Computed properties of Pt3Cu3Ga2 (Pmmm)

This crystal was modelled from Pd3Cu3Ga2 (Pmmm) by replacing Pd by Ag, then replacing Ag by Pt.

Structure relaxed by r2SCAN in a DFT program. Relaxed separately: the hybrid HSE06, PBEsol and the machine-learned potential PET-OMat-S.

Computing times, on virtual CPUs of a shared Intel Xeon server
Method | k-points | One run
r2SCAN | 9×10×5 | 1.8 min on 1 CPU
PBEsol | 9×10×5 | 80 s on 1 CPU
r2SCAN (second run) | 9×10×5 | 96 s on 1 CPU
HSE06 | 7×8×4 | 1.7 min on 4 CPUs
PET-OMat-S | n/a | under 1 s on 1 CPU
One run is the wall time to compute the 8-atom cell from scratch, at fixed geometry with those k-points, plus any analysis of its bands, orbitals and charges, which differs between methods.

HSE06 tends to make a metal's bands too wide and its moments too large, so a GGA is often nearer to measurement. The density of states is a broadened average over interpolated bands, and can be 20% or more from the value at the Fermi level itself.

The crystal is orthorhombic (Pmmm). Its primitive cell in extended XYZ format, in Å:
8
Lattice="3.8786 0 0 0 3.9149 0 0 0 7.163" pbc="T T T"
Cu 1.939 1.957 3.581
Cu 0 1.957 1.835
Cu 0 1.957 5.328
Ga 1.939 0 1.792
Ga 1.939 0 5.371
Pt 0 0 0
Pt 0 0 3.581
Pt 1.939 1.957 0

Formation energy (eV/atom): r2SCAN gives −0.424, HSE06 gives −0.526, PBEsol gives −0.410, PET-OMat-S gives −0.391
Volume per atom (Å³): r2SCAN gives 13.60, HSE06 gives 13.74, PBEsol gives 13.42, PET-OMat-S gives 14.01
Bulk modulus (GPa): r2SCAN gives 194, HSE06 gives 181, PBEsol gives 201, PET-OMat-S gives 171
Density of states at E_F (states/eV per atom): r2SCAN gives 0.24, HSE06 gives 0.18, PBEsol gives 0.25
Shear modulus (GPa): r2SCAN gives 69, HSE06 gives 70, PBEsol gives 72, PET-OMat-S gives 59
Debye temperature from elasticity (K): r2SCAN gives 312, HSE06 gives 313, PBEsol gives 317, PET-OMat-S gives 290
Highest phonon at Γ (cm⁻¹): HSE06 gives 211, PBEsol gives 219, PET-OMat-S gives 205

It has no band gap in r2SCAN. It has none in HSE06 either.

At 0 K, PBEsol finds no imaginary vibration at the zone centre.